Relaxed structures: Al2TaNbN4O2

One point defect at a time was put into Al2TaNbN4O2: N vacancy (site 1 of 4); O vacancy (next to 1 Al and 1 Ta). The perfect cell has 30 atoms. Its lattice was held, and the atoms relaxed.

Al2TaNbN4O2 (P1), relaxed in PBEsol:
30
Lattice="-4.9018 -3.0343 5.3641 4.9913 -3.0274 5.4514 0.051 6.065 5.4095" pbc="T T T"
O -0.031 1.19 1.255
O -0.003 -1.179 3.944
Al -1.726 -0.86 4.156
Nb 1.811 -0.949 4.179
N -2.166 -0.702 5.953
N 2.296 -0.755 6.062
O 0.016 1.191 6.663
Ta -3.117 -2.087 6.842
Al 3.242 -2.173 6.896
Al -1.703 0.855 6.853
Ta 1.832 0.948 6.887
N -2.622 -2.273 8.72
N 2.798 -2.328 8.699
N -2.147 0.701 8.656
N 2.802 3.736 8.701
N -2.618 3.791 8.721
N 2.327 0.763 8.764
O 0.044 -1.178 9.352
Nb -3.086 2.08 9.544
Al -1.679 -0.859 9.565
Nb 1.858 -0.948 9.587
Al 3.27 2.177 9.609
N -2.119 -0.701 11.361
N -2.602 2.274 11.427
N 2.829 2.335 11.405
N 2.343 -0.754 11.47
O 0.062 1.192 12.071
Al -1.656 0.856 12.262
Ta 1.878 0.949 12.295
O 0.091 -1.177 14.761

A neutral N vacancy (site 1 of 4) in Al2TaNbN4O2 (P1), 30-atom cell, spin-polarized, relaxed in PBEsol:
29
Lattice="-4.9018 -3.0343 5.3641 4.9913 -3.0274 5.4514 0.051 6.065 5.4095" pbc="T T T"
O 0.005 1.17 1.452
O 0.034 -0.995 3.921
Nb 1.853 -0.855 4.085
Al -1.726 -0.863 4.168
N -2.129 -0.791 5.986
N 2.381 -0.718 6.011
O 0.002 1.15 6.67
Al -1.716 0.809 6.842
Ta 1.838 0.948 6.849
Al 3.235 -2.162 6.896
Ta -3.094 -2.139 6.94
N -2.224 0.635 8.632
N 2.73 -2.345 8.697
N 2.303 0.766 8.749
N -2.553 3.755 8.703
N 2.83 3.778 8.713
O -0.015 -1.217 9.344
Nb -3.095 2.067 9.534
Al -1.741 -0.909 9.567
Nb 1.808 -0.948 9.569
Al 3.25 2.186 9.598
N 2.327 -0.789 11.448
N -2.147 -0.649 11.362
N -2.605 2.3 11.414
N 2.865 2.321 11.411
O 0.087 1.197 12.083
Al -1.643 0.891 12.264
Ta 1.907 0.93 12.284
O 0.082 -1.134 14.749

A neutral O vacancy (next to 1 Al and 1 Ta) in Al2TaNbN4O2 (P1), 30-atom cell, relaxed in PBEsol:
29
Lattice="-4.9018 -3.0343 5.3641 4.9913 -3.0274 5.4514 0.051 6.065 5.4095" pbc="T T T"
O -0.034 1.001 1.204
O -0.005 -1.221 3.946
Nb 1.824 -0.965 4.163
Al -1.731 -0.863 4.152
N -2.204 -0.684 5.95
N 2.318 -0.727 6.048
O 0.006 1.222 6.625
Ta -3.097 -2.126 6.824
Al -1.72 0.879 6.844
Al 3.206 -2.188 6.882
Ta 1.838 0.99 6.856
N -2.637 -2.266 8.716
N 2.816 -2.306 8.706
N -2.155 0.726 8.657
N 2.318 0.78 8.738
N -2.716 3.816 8.715
N 2.898 3.76 8.703
O 0.044 -1.174 9.269
Nb 1.845 -0.927 9.561
Al -1.675 -0.848 9.553
Nb -3.087 2.075 9.594
Al 3.24 2.178 9.642
N -2.043 -0.675 11.371
N -2.41 2.28 11.417
N 2.582 2.356 11.401
N 2.254 -0.726 11.487
Al -1.327 0.858 12.27
Ta 1.743 0.929 12.319
O 0.072 -1.23 14.976
